Hexagonal CsNaS from first principles

The starting structure is a calculated one from the Alexandria database (agm001265961).

Structure relaxed by HSE06 in the program VASP. Also run on that structure: RPA@r2SCAN (VASP). Relaxed separately: r2SCAN (VASP) and the machine-learned potential PET-OMAD-S.

Computing times, on virtual CPUs of a shared Intel Xeon server
Method | k-points | One run
HSE06 (VASP) | 7×7×6 | not given
r2SCAN (VASP) | 7×7×6 | not given
SCAN (GPAW) | 7×7×6 | 55 s on 2 CPUs
DD-PBE0 (VASP) | 4×4×3 | not given
RPA@r2SCAN (VASP) | n/a | not given
PET-OMAD-S | n/a | under 1 s on 1 CPU
One run is the wall time to compute the 3-atom cell from scratch, at fixed geometry with those k-points, plus any analysis of its bands, orbitals and charges, which differs between methods. One run of DD-PBE0 (VASP) leaves out the run for its permittivity. The RPA's time for a cell covers about twenty starts of its program, on the primitive cell and several k-meshes, which count as one run.

The formation energy's elemental references include the S8 molecule. The RPA's numerical error is about 5 meV per atom in a crystal with a clear gap and 15 in one without, or at times three times that, so it doesn't resolve smaller differences.

The crystal is hexagonal (P-6m2). Its primitive cell in extended XYZ format, in Å:
3
Lattice="4.7019 0 0 -2.351 4.072 0 0 0 5.1085" pbc="T T T"
Na 0 2.715 2.554
S 2.351 1.357 2.554
Cs 0 0 0

Band gap (eV): HSE06 gives 2.86, r2SCAN gives 2.38
Formation energy (eV/atom): HSE06 gives −1.064, r2SCAN gives −1.206, RPA@r2SCAN gives −1.285, PET-OMAD-S gives −1.027
Volume per atom (Å³): HSE06 gives 32.60, r2SCAN gives 32.40, PET-OMAD-S gives 31.24
Bulk modulus (GPa): PET-OMAD-S gives 21
Harmonic-mean electron mass (m_e): r2SCAN gives 0.332
Harmonic-mean hole mass (m_e): r2SCAN gives 0.89
Shear modulus (GPa): PET-OMAD-S gives 10
Debye temperature from elasticity (K): PET-OMAD-S gives 185
Highest TO phonon at Γ (cm⁻¹): PET-OMAD-S gives 243

In HSE06 the gap is direct; the valence edge is mainly S p; the conduction edge is mainly S s, Cs s and Na s. The hybrid DD-PBE0 in the program VASP disagrees on the band gap, giving 3.59 eV.

At 0 K, PBEsol in the program Quantum ESPRESSO finds no imaginary vibration at the zone centre.